Relaxed structures: AgAlSiS4

In AgAlSiS4, every Ag atom was replaced by Li or Na. Each began in the structure of AgAlSiS4, and the atoms and the lattice relaxed within its symmetry.

AgAlSiS4 (I-4), relaxed in HSE06 (VASP):
{"group": "I-4", "cell": {"a": 5.748, "c": 9.428}, "sites": [["Ag", "2a", 0, 0, 0], ["Al", "2b", 0, 0, 0.5], ["S", "8g", 0.2031, 0.2536, 0.6358], ["Si", "2d", 0, 0.5, 0.75]]}

AgAlSiS4 (I-4), relaxed in PBEsol (GPAW):
{"group": "I-4", "cell": {"a": 5.608, "c": 9.525}, "sites": [["Ag", "2a", 0, 0, 0], ["Al", "2b", 0, 0, 0.5], ["S", "8g", 0.2168, 0.2493, 0.6381], ["Si", "2d", 0, 0.5, 0.75]]}

AgAlSiS4 (I-4), relaxed in MS0 (VASP):
{"group": "I-4", "cell": {"a": 5.732, "c": 9.474}, "sites": [["Ag", "2a", 0, 0, 0], ["Al", "2b", 0, 0, 0.5], ["S", "8g", 0.2041, 0.2543, 0.6352], ["Si", "2d", 0, 0.5, 0.75]]}

LiAlSiS4 (I-4), relaxed in PBEsol (GPAW) (doubtful: two programs disagree under PBEsol):
{"group": "I-4", "cell": {"a": 5.691, "c": 9.085}, "sites": [["Al", "2b", 0, 0, 0.5], ["Li", "2a", 0, 0, 0], ["S", "8g", 0.2176, 0.2564, 0.6338], ["Si", "2d", 0, 0.5, 0.75]]}

LiAlSiS4 (I-4), relaxed in r2SCAN (VASP) (doubtful: two programs disagree under PBEsol):
{"group": "I-4", "cell": {"a": 5.677, "c": 9.215}, "sites": [["Al", "2b", 0, 0, 0.5], ["Li", "2a", 0, 0, 0], ["S", "8g", 0.2137, 0.2589, 0.6319], ["Si", "2d", 0, 0.5, 0.75]]}

LiAlSiS4 (I-4), relaxed in MS0 (VASP):
{"group": "I-4", "cell": {"a": 5.68, "c": 9.249}, "sites": [["Al", "2b", 0, 0, 0.5], ["Li", "2a", 0, 0, 0], ["S", "8g", 0.2127, 0.2608, 0.6309], ["Si", "2d", 0, 0.5, 0.75]]}

NaAlSiS4 (I-4), relaxed in PBEsol (GPAW):
{"group": "I-4", "cell": {"a": 6.148, "c": 8.609}, "sites": [["Al", "2b", 0, 0, 0.5], ["Na", "2a", 0, 0, 0], ["S", "8g", 0.1873, 0.2517, 0.6379], ["Si", "2d", 0, 0.5, 0.75]]}

NaAlSiS4 (I-4), relaxed in r2SCAN (VASP):
{"group": "I-4", "cell": {"a": 6.139, "c": 8.721}, "sites": [["Al", "2b", 0, 0, 0.5], ["Na", "2a", 0, 0, 0], ["S", "8g", 0.1836, 0.2539, 0.6355], ["Si", "2d", 0, 0.5, 0.75]]}

NaAlSiS4 (I-4), relaxed in MS0 (VASP):
{"group": "I-4", "cell": {"a": 6.138, "c": 8.767}, "sites": [["Al", "2b", 0, 0, 0.5], ["Na", "2a", 0, 0, 0], ["S", "8g", 0.1827, 0.2553, 0.6348], ["Si", "2d", 0, 0.5, 0.75]]}

NaAlSiS4 (I-4), held on the lattice of AgAlSiS4, relaxed in HSE06 (VASP):
{"group": "I-4", "cell": {"a": 5.748, "c": 9.429}, "sites": [["Al", "2b", 0, 0, 0.5], ["Na", "2a", 0, 0, 0], ["S", "8g", 0.1971, 0.2461, 0.6401], ["Si", "2d", 0, 0.5, 0.75]]}

NaAlSiS4 (I-4), held on the lattice of AgAlSiS4, relaxed in PBEsol (GPAW):
{"group": "I-4", "cell": {"a": 5.607, "c": 9.525}, "sites": [["Al", "2b", 0, 0, 0.5], ["Na", "2a", 0, 0, 0], ["S", "8g", 0.2087, 0.2387, 0.644], ["Si", "2d", 0, 0.5, 0.75]]}

NaAlSiS4 (I-4), held on the lattice of AgAlSiS4, relaxed in r2SCAN (VASP):
{"group": "I-4", "cell": {"a": 5.72, "c": 9.431}, "sites": [["Al", "2b", 0, 0, 0.5], ["Na", "2a", 0, 0, 0], ["S", "8g", 0.1997, 0.245, 0.6402], ["Si", "2d", 0, 0.5, 0.75]]}

NaAlSiS4 (I-4), held on the lattice of AgAlSiS4, relaxed in MS0 (VASP):
{"group": "I-4", "cell": {"a": 5.732, "c": 9.474}, "sites": [["Al", "2b", 0, 0, 0.5], ["Na", "2a", 0, 0, 0], ["S", "8g", 0.198, 0.2471, 0.6391], ["Si", "2d", 0, 0.5, 0.75]]}
